Relaxed structures: In3As2Sb

In In3As2Sb, one Sb atom in 5 was replaced by Si, Ge or Te. All runs used one cell of 30 atoms, in which the atoms and the lattice relaxed.

In3As2Sb (I-4m2), relaxed in PBE (VASP):
{"group": "I-4m2", "cell": {"a": 4.476, "c": 19.109}, "sites": [["As", "4e", 0, 0, 0.3295], ["In", "2c", 0, 0.5, 0.25], ["In", "4f", 0, 0.5, 0.591], ["Sb", "2a", 0, 0, 0]]}

In3As2Sb (I-4m2), relaxed in SCAN (VASP):
{"group": "I-4m2", "cell": {"a": 4.405, "c": 18.781}, "sites": [["As", "4e", 0, 0, 0.3293], ["In", "2c", 0, 0.5, 0.25], ["In", "4f", 0, 0.5, 0.5912], ["Sb", "2a", 0, 0, 0]]}

Si substituting for Sb in In3As2Sb (I-4m2), 1 in 5, spin-polarized, relaxed in PBE (VASP):
{"group": "I-4", "cell": {"a": 9.919, "c": 19.102}, "sites": [["As", "4e", 0, 0, 0.3287], ["As", "8g", 0.0967, 0.7014, 0.8306], ["As", "8g", 0.0997, 0.7033, 0.1695], ["In", "2d", 0, 0.5, 0.75], ["In", "4f", 0, 0.5, 0.0922], ["In", "8g", 0.0927, 0.1843, 0.9146], ["In", "8g", 0.0997, 0.2008, 0.5922], ["In", "8g", 0.1022, 0.2015, 0.2499], ["Sb", "8g", 0.1032, 0.6991, 0.5006], ["Si", "2a", 0, 0, 0]]}

Ge substituting for Sb in In3As2Sb (I-4m2), 1 in 5, spin-polarized, relaxed in PBE (VASP):
{"group": "I-4", "cell": {"a": 9.932, "c": 19.133}, "sites": [["As", "4e", 0, 0, 0.3287], ["As", "8g", 0.0977, 0.7009, 0.8302], ["As", "8g", 0.0998, 0.7025, 0.1697], ["Ge", "2a", 0, 0, 0], ["In", "2d", 0, 0.5, 0.75], ["In", "4f", 0, 0.5, 0.0921], ["In", "8g", 0.0938, 0.1871, 0.9132], ["In", "8g", 0.0997, 0.2004, 0.592], ["In", "8g", 0.1017, 0.2014, 0.2498], ["Sb", "8g", 0.1027, 0.6992, 0.5005]]}

Te substituting for Sb in In3As2Sb (I-4m2), 1 in 5, relaxed in PBE (VASP):
{"group": "I-4", "cell": {"a": 10.031, "c": 19.179}, "sites": [["As", "4e", 0, 0, 0.3301], ["As", "8g", 0.0978, 0.699, 0.1709], ["As", "8g", 0.1016, 0.7001, 0.8289], ["In", "2d", 0, 0.5, 0.75], ["In", "4f", 0, 0.5, 0.0904], ["In", "8g", 0.0976, 0.201, 0.5909], ["In", "8g", 0.0999, 0.1996, 0.251], ["In", "8g", 0.1034, 0.2064, 0.9053], ["Sb", "8g", 0.1018, 0.7006, 0.4991], ["Te", "2a", 0, 0, 0]]}

Te substituting for Sb in In3As2Sb (I-4m2), 1 in 5, relaxed in SCAN (VASP):
{"group": "I-4", "cell": {"a": 9.883, "c": 18.856}, "sites": [["As", "4e", 0, 0, 0.3295], ["As", "8g", 0.0974, 0.6993, 0.1707], ["As", "8g", 0.1022, 0.7, 0.8286], ["In", "2d", 0, 0.5, 0.75], ["In", "4f", 0, 0.5, 0.0905], ["In", "8g", 0.0974, 0.2003, 0.5913], ["In", "8g", 0.1, 0.2007, 0.2512], ["In", "8g", 0.1031, 0.2073, 0.9051], ["Sb", "8g", 0.1015, 0.7009, 0.4991], ["Te", "2a", 0, 0, 0]]}
